Relaxed structures: GaAl5P5As

In GaAl5P5As, every P atom was replaced by N or Sb. Each began in the structure of GaAl5P5As, and the atoms and the lattice relaxed within its symmetry.

GaAl5P5As (Cm), relaxed in rVV10 (our DFT code):
{"group": "Cm", "cell": {"a": 17.106, "b": 3.933, "c": 7.864, "beta": 103.27}, "sites": [["Al", "2a", 0.0009, 0, 0.4987], ["Al", "2a", 0.1646, 0.5, 0.3258], ["Al", "2a", 0.3329, 0, 0.1669], ["Al", "2a", 0.3382, 0, 0.669], ["Al", "2a", 0.4989, 0.5, 0.0014], ["As", "2a", 0.2503, 0.5, 0.6237], ["Ga", "2a", 0.1644, 0.5, 0.8381], ["P", "2a", 0.0808, 0, 0.7926], ["P", "2a", 0.0829, 0, 0.2892], ["P", "2a", 0.2504, 0.5, 0.1264], ["P", "2a", 0.4171, 0, 0.9614], ["P", "2a", 0.4184, 0, 0.4566]]}

GaAl5P5As (Cm), relaxed in OFR2 (VASP):
{"group": "Cm", "cell": {"a": 16.906, "b": 3.886, "c": 7.77, "beta": 103.27}, "sites": [["Al", "2a", 0.0009, 0, 0.9992], ["Al", "2a", 0.1627, 0.5, 0.3315], ["Al", "2a", 0.167, 0.5, 0.8331], ["Al", "2a", 0.3352, 0, 0.6739], ["Al", "2a", 0.4988, 0.5, 0.5001], ["As", "2a", 0.2504, 0, 0.3756], ["Ga", "2a", 0.3353, 0, 0.1621], ["P", "2a", 0.0817, 0.5, 0.5429], ["P", "2a", 0.0829, 0.5, 0.0393], ["P", "2a", 0.2499, 0, 0.8752], ["P", "2a", 0.4172, 0.5, 0.7107], ["P", "2a", 0.4178, 0.5, 0.2066]]}

GaAl5P5As (Cm), relaxed in r2SCAN+SOC (our DFT code):
{"group": "Cm", "cell": {"a": 16.958, "b": 3.897, "c": 7.794, "beta": 103.28}, "sites": [["Al", "2a", 0.0009, 0, 0.4993], ["Al", "2a", 0.1649, 0.5, 0.3268], ["Al", "2a", 0.3329, 0, 0.1665], ["Al", "2a", 0.3373, 0, 0.6689], ["Al", "2a", 0.4993, 0.5, 0.0009], ["As", "2a", 0.2499, 0.5, 0.6247], ["Ga", "2a", 0.1646, 0.5, 0.8377], ["P", "2a", 0.0819, 0, 0.7928], ["P", "2a", 0.0829, 0, 0.2896], ["P", "2a", 0.25, 0.5, 0.1249], ["P", "2a", 0.4172, 0, 0.9609], ["P", "2a", 0.418, 0, 0.4569]]}

GaAl5P5As (Cm), relaxed in HSE06 (our DFT code):
{"group": "Cm", "cell": {"a": 16.959, "b": 3.897, "c": 7.794, "beta": 103.27}, "sites": [["Al", "2a", 0.0009, 0, 0.4992], ["Al", "2a", 0.1649, 0.5, 0.3266], ["Al", "2a", 0.3329, 0, 0.1668], ["Al", "2a", 0.3376, 0, 0.6688], ["Al", "2a", 0.4992, 0.5, 0.001], ["As", "2a", 0.25, 0.5, 0.6245], ["Ga", "2a", 0.1645, 0.5, 0.8377], ["P", "2a", 0.0816, 0, 0.7928], ["P", "2a", 0.0829, 0, 0.2895], ["P", "2a", 0.2501, 0.5, 0.1253], ["P", "2a", 0.4171, 0, 0.9611], ["P", "2a", 0.4182, 0, 0.4568]]}

GaAl5P5As (Cm), relaxed in optB88-vdW (CP2K):
{"group": "Cm", "cell": {"a": 17.067, "b": 3.924, "c": 7.847, "beta": 103.27}, "sites": [["Al", "2a", 0.0009, 0, 0.4988], ["Al", "2a", 0.1646, 0.5, 0.3261], ["Al", "2a", 0.333, 0, 0.1671], ["Al", "2a", 0.3379, 0, 0.6686], ["Al", "2a", 0.4989, 0.5, 0.0011], ["As", "2a", 0.2505, 0.5, 0.6232], ["Ga", "2a", 0.1648, 0.5, 0.8383], ["P", "2a", 0.0807, 0, 0.7926], ["P", "2a", 0.0828, 0, 0.289], ["P", "2a", 0.2506, 0.5, 0.1273], ["P", "2a", 0.4169, 0, 0.9611], ["P", "2a", 0.4184, 0, 0.4568]]}

GaAl5N5As (Cm), relaxed in PBEsol (Quantum ESPRESSO):
{"group": "Cm", "cell": {"a": 14.076, "b": 3.208, "c": 6.609, "beta": 103.13}, "sites": [["Al", "2a", 0.0055, 0, 0.4882], ["Al", "2a", 0.1545, 0.5, 0.29], ["Al", "2a", 0.3319, 0, 0.1699], ["Al", "2a", 0.3734, 0, 0.6856], ["Al", "2a", 0.4933, 0.5, 0.0109], ["As", "2a", 0.2495, 0.5, 0.6239], ["Ga", "2a", 0.1509, 0.5, 0.8582], ["N", "2a", 0.0643, 0, 0.7932], ["N", "2a", 0.0796, 0, 0.2743], ["N", "2a", 0.25, 0.5, 0.1302], ["N", "2a", 0.4194, 0, 0.9796], ["N", "2a", 0.4276, 0, 0.446]]}

GaAl5N5As (Cm), relaxed in rVV10 (our DFT code):
{"group": "Cm", "cell": {"a": 14.144, "b": 3.281, "c": 6.661, "beta": 103.08}, "sites": [["Al", "2a", 0.0045, 0, 0.4886], ["Al", "2a", 0.1546, 0.5, 0.2917], ["Al", "2a", 0.3322, 0, 0.1702], ["Al", "2a", 0.3701, 0, 0.6849], ["Al", "2a", 0.4933, 0.5, 0.0099], ["As", "2a", 0.2511, 0.5, 0.6226], ["Ga", "2a", 0.1518, 0.5, 0.8553], ["N", "2a", 0.0637, 0, 0.7927], ["N", "2a", 0.0794, 0, 0.274], ["N", "2a", 0.2508, 0.5, 0.1328], ["N", "2a", 0.4202, 0, 0.9791], ["N", "2a", 0.4281, 0, 0.4482]]}

GaAl5N5As (Cm), relaxed in OFR2 (VASP):
{"group": "Cm", "cell": {"a": 13.958, "b": 3.251, "c": 6.599, "beta": 103.27}, "sites": [["Al", "2a", 0.0052, 0, 0.4895], ["Al", "2a", 0.1545, 0.5, 0.292], ["Al", "2a", 0.3321, 0, 0.1698], ["Al", "2a", 0.3697, 0, 0.6838], ["Al", "2a", 0.4932, 0.5, 0.0095], ["As", "2a", 0.2503, 0.5, 0.6238], ["Ga", "2a", 0.1518, 0.5, 0.8565], ["N", "2a", 0.0651, 0, 0.7938], ["N", "2a", 0.0795, 0, 0.2744], ["N", "2a", 0.2503, 0.5, 0.1305], ["N", "2a", 0.4201, 0, 0.9789], ["N", "2a", 0.4281, 0, 0.4475]]}

GaAl5N5As (Cm), relaxed in r2SCAN+SOC (our DFT code):
{"group": "Cm", "cell": {"a": 13.89, "b": 3.259, "c": 6.594, "beta": 103.29}, "sites": [["Al", "2a", 0.0051, 0, 0.4894], ["Al", "2a", 0.1545, 0.5, 0.2926], ["Al", "2a", 0.3322, 0, 0.1699], ["Al", "2a", 0.3692, 0, 0.6839], ["Al", "2a", 0.4931, 0.5, 0.0096], ["As", "2a", 0.2509, 0.5, 0.6236], ["Ga", "2a", 0.1519, 0.5, 0.8552], ["N", "2a", 0.0648, 0, 0.7939], ["N", "2a", 0.0794, 0, 0.2741], ["N", "2a", 0.25, 0.5, 0.1304], ["N", "2a", 0.4204, 0, 0.9788], ["N", "2a", 0.4284, 0, 0.4485]]}

GaAl5N5As (Cm), relaxed in HSE06 (our DFT code):
{"group": "Cm", "cell": {"a": 13.83, "b": 3.262, "c": 6.597, "beta": 103.38}, "sites": [["Al", "2a", 0.0052, 0, 0.4891], ["Al", "2a", 0.1545, 0.5, 0.2928], ["Al", "2a", 0.3319, 0, 0.1701], ["Al", "2a", 0.3702, 0, 0.6842], ["Al", "2a", 0.4927, 0.5, 0.01], ["As", "2a", 0.2515, 0.5, 0.6238], ["Ga", "2a", 0.1515, 0.5, 0.8549], ["N", "2a", 0.0642, 0, 0.7938], ["N", "2a", 0.0795, 0, 0.2741], ["N", "2a", 0.2497, 0.5, 0.1298], ["N", "2a", 0.4204, 0, 0.9794], ["N", "2a", 0.4287, 0, 0.448]]}

GaAl5Sb5As (Cm), relaxed in PBEsol (Quantum ESPRESSO):
{"group": "Cm", "cell": {"a": 18.654, "b": 4.295, "c": 8.596, "beta": 103.34}, "sites": [["Al", "2a", 0.0024, 0, 0.4983], ["Al", "2a", 0.166, 0.5, 0.8355], ["Al", "2a", 0.1757, 0.5, 0.3363], ["Al", "2a", 0.3295, 0, 0.6513], ["Al", "2a", 0.4973, 0.5, 0.0016], ["As", "2a", 0.2498, 0, 0.3738], ["Ga", "2a", 0.329, 0, 0.1763], ["Sb", "2a", 0.0836, 0.5, 0.0479], ["Sb", "2a", 0.0874, 0.5, 0.5384], ["Sb", "2a", 0.2507, 0, 0.876], ["Sb", "2a", 0.413, 0.5, 0.2116], ["Sb", "2a", 0.4157, 0.5, 0.7029]]}

GaAl5Sb5As (Cm), relaxed in rVV10 (our DFT code):
{"group": "Cm", "cell": {"a": 18.96, "b": 4.366, "c": 8.739, "beta": 103.36}, "sites": [["Al", "2a", 0.0023, 0, 0.9987], ["Al", "2a", 0.1704, 0.5, 0.3487], ["Al", "2a", 0.3248, 0, 0.6634], ["Al", "2a", 0.3339, 0, 0.1649], ["Al", "2a", 0.4977, 0.5, 0.5013], ["As", "2a", 0.2506, 0.5, 0.625], ["Ga", "2a", 0.171, 0.5, 0.8237], ["Sb", "2a", 0.0844, 0, 0.2971], ["Sb", "2a", 0.0861, 0, 0.7882], ["Sb", "2a", 0.2497, 0.5, 0.1252], ["Sb", "2a", 0.413, 0, 0.4611], ["Sb", "2a", 0.4161, 0, 0.9526]]}

GaAl5Sb5As (Cm), relaxed in OFR2 (VASP):
{"group": "Cm", "cell": {"a": 18.652, "b": 4.29, "c": 8.588, "beta": 103.33}, "sites": [["Al", "2a", 0.0027, 0, 0.9984], ["Al", "2a", 0.1704, 0.5, 0.3487], ["Al", "2a", 0.3241, 0, 0.6636], ["Al", "2a", 0.3339, 0, 0.1644], ["Al", "2a", 0.4978, 0.5, 0.5024], ["As", "2a", 0.2501, 0.5, 0.626], ["Ga", "2a", 0.1712, 0.5, 0.8234], ["Sb", "2a", 0.0842, 0, 0.2973], ["Sb", "2a", 0.0874, 0, 0.7888], ["Sb", "2a", 0.2492, 0.5, 0.1234], ["Sb", "2a", 0.4126, 0, 0.4617], ["Sb", "2a", 0.4163, 0, 0.9519]]}

GaAl5Sb5As (Cm), relaxed in r2SCAN+SOC (our DFT code):
{"group": "Cm", "cell": {"a": 18.735, "b": 4.307, "c": 8.623, "beta": 103.33}, "sites": [["Al", "2a", 0.0022, 0, 0.4984], ["Al", "2a", 0.1661, 0.5, 0.8353], ["Al", "2a", 0.1757, 0.5, 0.3364], ["Al", "2a", 0.3295, 0, 0.6511], ["Al", "2a", 0.4974, 0.5, 0.0016], ["As", "2a", 0.2498, 0, 0.3741], ["Ga", "2a", 0.3289, 0, 0.1765], ["Sb", "2a", 0.0837, 0.5, 0.0477], ["Sb", "2a", 0.0873, 0.5, 0.5384], ["Sb", "2a", 0.2506, 0, 0.8759], ["Sb", "2a", 0.4131, 0.5, 0.2116], ["Sb", "2a", 0.4157, 0.5, 0.7029]]}

GaAl5Sb5As (Cm), relaxed in HSE06 (our DFT code):
{"group": "Cm", "cell": {"a": 18.726, "b": 4.305, "c": 8.616, "beta": 103.33}, "sites": [["Al", "2a", 0.0022, 0, 0.4984], ["Al", "2a", 0.1661, 0.5, 0.8351], ["Al", "2a", 0.1754, 0.5, 0.3365], ["Al", "2a", 0.3296, 0, 0.6515], ["Al", "2a", 0.4976, 0.5, 0.0015], ["As", "2a", 0.2498, 0, 0.3743], ["Ga", "2a", 0.329, 0, 0.1763], ["Sb", "2a", 0.0838, 0.5, 0.0476], ["Sb", "2a", 0.0871, 0.5, 0.5385], ["Sb", "2a", 0.2505, 0, 0.8756], ["Sb", "2a", 0.4133, 0.5, 0.2115], ["Sb", "2a", 0.4157, 0.5, 0.7031]]}

GaAl5Sb5As (Cm), relaxed in optB88-vdW (CP2K):
{"group": "Cm", "cell": {"a": 18.934, "b": 4.358, "c": 8.725, "beta": 103.37}, "sites": [["Al", "2a", 0.0022, 0, 0.4986], ["Al", "2a", 0.1662, 0.5, 0.8346], ["Al", "2a", 0.1749, 0.5, 0.3366], ["Al", "2a", 0.3297, 0, 0.6516], ["Al", "2a", 0.4978, 0.5, 0.001], ["As", "2a", 0.2492, 0, 0.3757], ["Ga", "2a", 0.3291, 0, 0.1771], ["Sb", "2a", 0.084, 0.5, 0.0468], ["Sb", "2a", 0.0869, 0.5, 0.539], ["Sb", "2a", 0.2502, 0, 0.8747], ["Sb", "2a", 0.4142, 0.5, 0.2118], ["Sb", "2a", 0.4156, 0.5, 0.7025]]}
